Monoclinic Hf4Zr2CP5 from first principles

This crystal was derived from Hf4Zr2CN5 (Cm; itself made from HfN by substitution) by replacing N by P.

How was it computed?
r2SCAN: meta-GGA DFT (VASP), gave the structure
PBEsol: plane-wave DFT (Quantum ESPRESSO), relaxed for itself
MACE-MPA-0: machine-learned potential, relaxed for itself

Computing times, on virtual CPUs of a shared server
Method | k-points | One run
r2SCAN (VASP) | 8×5×8 | not given
r2SCAN (GPAW) | 8×5×8 | 99 min on 8 CPUs
PBEsol (Quantum ESPRESSO) | 8×5×8 | not given
rSCAN (VASP) | 8×5×8 | not given
MACE-MPA-0 | n/a | under 1 s on 1 CPU
One run is the wall time to compute the 12-atom cell from scratch, at fixed geometry with those k-points, plus any analysis of its bands, orbitals and charges, which differs between methods.

The formation energy's elemental references include diamond-cubic C and orthorhombic P. The density of states is a broadened average over interpolated bands, and can be 20% or more from the value at the Fermi level itself.

Where are the atoms?
The crystal is monoclinic (Cm). Its primitive cell in extended XYZ format, in Å:
12
Lattice="0 3.6121 0 -2.1571 0 6.0056 7.3487 -1.806 5.9344" pbc="T T T"
C 4.495 1.806 9.425
P 0.564 0 2.472
P -0.357 1.806 5.465
P 3.243 1.806 4.531
P 2.064 0 7.465
P 5.558 0 6.448
Zr 5.158 1.806 11.697
Zr 2.442 1.806 2.007
Hf 6.027 0 9.019
Hf 1.382 0 4.947
Hf 2.981 0 9.873
Hf 3.863 1.806 7.226

What does the calculation predict?
Property | r2SCAN | PBEsol | MACE-MPA-0
Formation energy (eV/atom) | −1.338 | −1.266 | −1.218
Volume per atom (Å³) | 17.14 | 16.72 | 16.94
Bulk modulus (GPa) | n/a | n/a | 138
Density of states within 0.4 eV of E_F (states/eV per atom) | 0.36 | 0.37 | n/a

It has no band gap in r2SCAN, and the states at the Fermi level are mainly Hf d and Zr d.

What is known of its stability?
At 0 K, MACE-MPA-0 finds no imaginary vibration in a supercell of 48 atoms.